Relaxed structures: NbC

In NbC, one C atom in 16 was replaced by B or O. All runs used one cell of 32 atoms, in which the atoms and the lattice relaxed.

O substituting for C in NbC (Fm-3m), 1 in 16, relaxed in PBEsol (Quantum ESPRESSO):
{"group": "Im-3m", "cell": {"a": 8.904}, "sites": [["C", "6b", 0, 0, 0.5], ["C", "24h", 0, 0.2485, 0.2485], ["Nb", "8c", 0.25, 0.25, 0.25], ["Nb", "12d", 0, 0.25, 0.5], ["Nb", "12e", 0, 0, 0.2652], ["O", "2a", 0, 0, 0]]}
